Relaxed structures: Zn4SSe3

The amount of As in Zn4SSe3 was varied, by putting it in place of one Se atom (site 3 of 4) in cells of 32 and 16 atoms. In each cell the atoms and the lattice relaxed.

Zn4SSe3 (Cm), relaxed in r2SCAN (VASP):
{"group": "Cm", "cell": {"a": 13.704, "b": 7.913, "c": 6.853, "beta": 109.48}, "sites": [["S", "2a", 0.0653, 0.5, 0.3808], ["S", "2a", 0.3125, 0.5, 0.8746], ["Se", "2a", 0.0616, 0, 0.373], ["Se", "2a", 0.3146, 0, 0.8786], ["Se", "4b", 0.0635, 0.2523, 0.8768], ["Se", "4b", 0.3135, 0.253, 0.3766], ["Zn", "2a", 0.0039, 0.5, 0.0173], ["Zn", "2a", 0.2482, 0.5, 0.5113], ["Zn", "2a", 0.2506, 0, 0.4983], ["Zn", "2a", 0.4952, 0.5, 0.9931], ["Zn", "4b", 0.0026, 0.258, 0.4987], ["Zn", "4b", 0.2527, 0.2573, 0.9985]]}

Zn4SSe3 (Cm), relaxed in PBEsol (VASP):
{"group": "Cm", "cell": {"a": 13.638, "b": 7.875, "c": 6.818, "beta": 109.48}, "sites": [["S", "2a", 0.0654, 0.5, 0.3811], ["S", "2a", 0.3123, 0.5, 0.8745], ["Se", "2a", 0.0618, 0, 0.3733], ["Se", "2a", 0.3147, 0, 0.8783], ["Se", "4b", 0.0635, 0.252, 0.8771], ["Se", "4b", 0.3136, 0.2533, 0.3764], ["Zn", "2a", 0.0041, 0.5, 0.0178], ["Zn", "2a", 0.2479, 0.5, 0.5114], ["Zn", "2a", 0.2509, 0, 0.4977], ["Zn", "2a", 0.4946, 0.5, 0.9934], ["Zn", "4b", 0.0028, 0.2582, 0.4988], ["Zn", "4b", 0.2527, 0.2573, 0.9979]]}

Zn4SSe3 (Cm), relaxed in PBE+D3(BJ) (CP2K):
{"group": "Cm", "cell": {"a": 13.735, "b": 7.924, "c": 6.859, "beta": 109.49}, "sites": [["S", "2a", 0.0667, 0.5, 0.3831], ["S", "2a", 0.3134, 0.5, 0.8766], ["Se", "2a", 0.0621, 0, 0.3746], ["Se", "2a", 0.3152, 0, 0.8792], ["Se", "4b", 0.0629, 0.2524, 0.876], ["Se", "4b", 0.3131, 0.2536, 0.3754], ["Zn", "2a", 0.0048, 0.5, 0.0203], ["Zn", "2a", 0.2496, 0.5, 0.5152], ["Zn", "2a", 0.251, 0, 0.4973], ["Zn", "2a", 0.4956, 0.5, 0.9951], ["Zn", "4b", 0.0015, 0.2588, 0.4963], ["Zn", "4b", 0.2516, 0.258, 0.9957]]}

As substituting for Se (site 3 of 4) in Zn4SSe3 (Cm), 8.33% As, relaxed in r2SCAN (VASP):
32
Lattice="-1.1833 -3.9259 6.6967 6.5717 5.9224 0.0295 -6.6012 9.905 0.0367" pbc="T T T"
Zn -0.024 7.948 0.039
Se 2.368 3.947 0.436
Se 2.394 7.933 0.438
Se -4.211 9.917 0.446
Se 2.336 11.862 0.466
Zn 2.969 5.945 1.713
Zn -3.55 7.926 1.723
Zn 2.977 1.966 1.753
Zn -3.621 3.977 1.766
Se -1.182 0.022 2.111
Se -1.198 3.955 2.138
As -1.208 7.954 2.153
Se -1.213 11.879 2.173
Zn -0.614 -1.969 3.414
Zn -0.477 1.984 3.386
Zn -0.621 5.97 3.413
Zn -0.498 9.859 3.395
S 1.83 2.005 3.806
S -4.748 4.014 3.821
Se 1.793 5.938 3.84
Se -4.809 7.933 3.832
Zn 2.403 0.062 5.001
Zn -4.195 2.073 5.013
Zn 2.477 3.912 5.038
Zn -4.116 5.918 5.049
Se -1.783 2.014 5.448
S 4.778 3.964 5.475
S -1.806 5.95 5.476
Se -1.799 9.935 5.49
Zn -1.188 -3.874 6.664
Zn -1.23 -0.03 6.676
Zn -1.249 7.881 6.706

As substituting for Se (site 3 of 4) in Zn4SSe3 (Cm), 8.33% As, relaxed in PBEsol (VASP):
32
Lattice="-1.1773 -3.9061 6.6628 6.5408 5.8925 0.0298 -6.5733 9.8584 0.0377" pbc="T T T"
Zn -0.026 7.912 0.038
Se 2.358 3.927 0.434
Se 2.382 7.896 0.433
Se -4.193 9.87 0.444
Se 2.321 11.805 0.465
Zn 2.963 1.955 1.746
Zn 2.952 5.918 1.706
Zn -3.539 7.888 1.714
Zn -3.608 3.958 1.759
Se -1.178 0.023 2.101
Se -1.195 3.938 2.127
As -1.204 7.915 2.142
Se -1.209 11.82 2.165
Zn -0.612 -1.959 3.399
Zn -0.476 1.979 3.371
Zn -0.62 5.942 3.399
Zn -0.49 9.812 3.381
S 1.82 1.995 3.786
S -4.727 3.998 3.804
Se 1.782 5.907 3.825
Se -4.789 7.894 3.813
Zn 2.393 0.063 4.974
Zn -4.179 2.065 4.987
Zn 2.47 3.886 5.01
Zn -4.092 5.891 5.026
Se -1.778 2.006 5.423
S 4.757 3.944 5.448
S -1.796 5.921 5.449
Se -1.792 9.888 5.461
Zn -1.183 -3.853 6.628
Zn -1.223 -0.03 6.642
Zn -1.249 7.842 6.672

As substituting for Se (site 3 of 4) in Zn4SSe3 (Cm), 8.33% As, relaxed in PBE+D3(BJ) (CP2K):
32
Lattice="-1.1846 -3.9305 6.7045 6.586 5.9339 0.0334 -6.6189 9.9279 0.0417" pbc="T T T"
Zn -0.017 7.976 0.038
Se 2.37 3.952 0.436
Se 2.404 7.959 0.442
Se -4.221 9.936 0.45
Se 2.331 11.884 0.47
Zn 2.963 5.958 1.717
Zn -3.563 7.934 1.722
Zn 2.968 1.964 1.763
Zn -3.624 3.992 1.782
Se -1.191 0.016 2.108
Se -1.198 3.968 2.147
As -1.209 7.972 2.16
Se -1.227 11.904 2.184
Zn -0.612 -1.977 3.421
Zn -0.486 1.979 3.384
Zn -0.618 5.984 3.436
Zn -0.493 9.886 3.409
S 1.825 2.018 3.816
S -4.759 4.032 3.833
Se -4.82 7.949 3.839
Se 1.8 5.956 3.86
Zn 2.397 0.069 4.996
Zn -4.197 2.093 5.022
Zn 2.501 3.921 5.05
Zn -4.117 5.932 5.06
Se -1.783 2.026 5.46
S 4.797 3.974 5.487
S -1.81 5.967 5.488
Se -1.812 9.961 5.499
Zn -1.186 -3.879 6.666
Zn -1.232 -0.029 6.684
Zn -1.264 7.899 6.717

As substituting for Se (site 3 of 4) in Zn4SSe3 (Cm), 16.7% As, relaxed in r2SCAN (VASP):
16
Lattice="-6.5924 1.9096 -0.0453 0.057 7.8258 -0.0643 1.1413 -3.8499 -6.7176" pbc="T T T"
Zn 1.119 -3.754 -6.708
Se -3.056 -1.929 -6.354
Se -3.052 1.959 -6.379
Zn -2.36 3.929 -5.102
Zn -2.441 0.006 -5.015
As -0.009 3.948 -4.675
Se -0.019 0.021 -4.617
Zn -5.856 -0.051 -3.39
Zn 0.565 2.044 -3.311
Se -3.605 3.886 -2.989
S -3.561 0.014 -2.947
Zn -2.965 5.904 -1.79
Zn -2.909 1.918 -1.716
S -0.605 1.955 -1.286
Se -0.553 5.886 -1.336
Zn -0.011 3.865 -0.062

As substituting for Se (site 3 of 4) in Zn4SSe3 (Cm), 16.7% As, relaxed in PBEsol (VASP):
16
Lattice="-6.5651 1.9044 -0.0435 0.0522 7.7886 -0.0581 1.1387 -3.8373 -6.6818" pbc="T T T"
Zn 1.12 -3.745 -6.675
Se -3.041 -1.919 -6.32
Se -3.043 1.949 -6.34
Zn -2.359 3.911 -5.069
Zn -2.428 0.009 -4.982
Se -0.018 0.017 -4.589
As -0.015 3.926 -4.646
Zn -5.829 -0.053 -3.373
Zn 0.564 2.026 -3.292
Se -3.592 3.869 -2.965
S -3.546 0.016 -2.929
Zn -2.954 5.882 -1.772
Zn -2.894 1.905 -1.706
S -0.603 1.942 -1.279
Se -0.553 5.857 -1.325
Zn -0.016 3.842 -0.062

As substituting for Se (site 3 of 4) in Zn4SSe3 (Cm), 16.7% As, relaxed in PBE+D3(BJ) (CP2K):
16
Lattice="-6.6006 1.9125 -0.0451 0.0597 7.8468 -0.0551 1.1395 -3.8678 -6.732" pbc="T T T"
Zn 1.113 -3.782 -6.73
Se -3.063 -1.942 -6.369
Se -3.052 1.958 -6.385
Zn -2.365 3.933 -5.106
Zn -2.461 -0.005 -5.018
As -0.005 3.958 -4.674
Se -0.026 0.014 -4.622
Zn -5.86 -0.06 -3.398
Zn 0.561 2.033 -3.321
Se -3.61 3.891 -2.989
S -3.564 0.021 -2.945
Zn -2.981 5.921 -1.796
Zn -2.898 1.92 -1.714
S -0.595 1.964 -1.281
Se -0.556 5.901 -1.334
Zn -0.003 3.879 -0.054
